Relaxed structures: Zn2SnGeN4

Biaxial strain was applied to Zn2SnGeN4 in the (010) plane. Positive strain is tensile. Indices refer to the conventional cell of the ordered crystal (Pc). The atoms and the rest of the lattice relaxed, so that the only stress is the imposed one.

Zn2SnGeN4 (Pc), -0.5% biaxial strain in the (010) plane, relaxed in PBE (VASP):
{"group": "Pc", "cell": {"a": 5.372, "b": 6.695, "c": 5.67, "beta": 90.06}, "sites": [["Ge", "2a", 0.5007, 0.1171, 0.4168], ["N", "2a", 0.3853, 0.1066, 0.0977], ["N", "2a", 0.3874, 0.3559, 0.5617], ["N", "2a", 0.85, 0.1187, 0.4165], ["N", "2a", 0.8806, 0.3721, 0.9232], ["Sn", "2a", 0.9987, 0.3663, 0.5793], ["Zn", "2a", 0.4997, 0.3694, 0.9187], ["Zn", "2a", 0.9997, 0.12, 0.0861]]}

Zn2SnGeN4 (Pc), -1% biaxial strain in the (010) plane, relaxed in PBE (VASP):
{"group": "Pc", "cell": {"a": 5.345, "b": 6.721, "c": 5.642, "beta": 90.06}, "sites": [["Ge", "2a", 0.5004, 0.1171, 0.4166], ["N", "2a", 0.3855, 0.1064, 0.0967], ["N", "2a", 0.3879, 0.3556, 0.561], ["N", "2a", 0.8506, 0.1186, 0.4172], ["N", "2a", 0.8808, 0.3721, 0.9246], ["Sn", "2a", 0.9981, 0.3663, 0.5791], ["Zn", "2a", 0.499, 0.3693, 0.9191], ["Zn", "2a", 0.9996, 0.1199, 0.0857]]}

Zn2SnGeN4 (Pc), -1.5% biaxial strain in the (010) plane, relaxed in PBE (VASP):
{"group": "Pc", "cell": {"a": 5.318, "b": 6.749, "c": 5.613, "beta": 90.06}, "sites": [["Ge", "2a", 0.5002, 0.1171, 0.4165], ["N", "2a", 0.3856, 0.1063, 0.0956], ["N", "2a", 0.3885, 0.3554, 0.5602], ["N", "2a", 0.8513, 0.1186, 0.4181], ["N", "2a", 0.8811, 0.3721, 0.9261], ["Sn", "2a", 0.9975, 0.3663, 0.5788], ["Zn", "2a", 0.4983, 0.3691, 0.9195], ["Zn", "2a", 0.9995, 0.1198, 0.0852]]}

Zn2SnGeN4 (Pc), -1.5% biaxial strain in the (010) plane, other dimensions held, relaxed in PBE (VASP):
{"group": "Pc", "cell": {"a": 5.318, "b": 6.67, "c": 5.613, "beta": 90.06}, "sites": [["Ge", "2a", 0.5005, 0.1171, 0.4162], ["N", "2a", 0.3851, 0.1068, 0.0963], ["N", "2a", 0.3884, 0.3561, 0.5614], ["N", "2a", 0.8508, 0.1181, 0.4165], ["N", "2a", 0.8801, 0.3718, 0.925], ["Sn", "2a", 0.9982, 0.3661, 0.5794], ["Zn", "2a", 0.0004, 0.12, 0.0856], ["Zn", "2a", 0.4985, 0.3692, 0.9194]]}
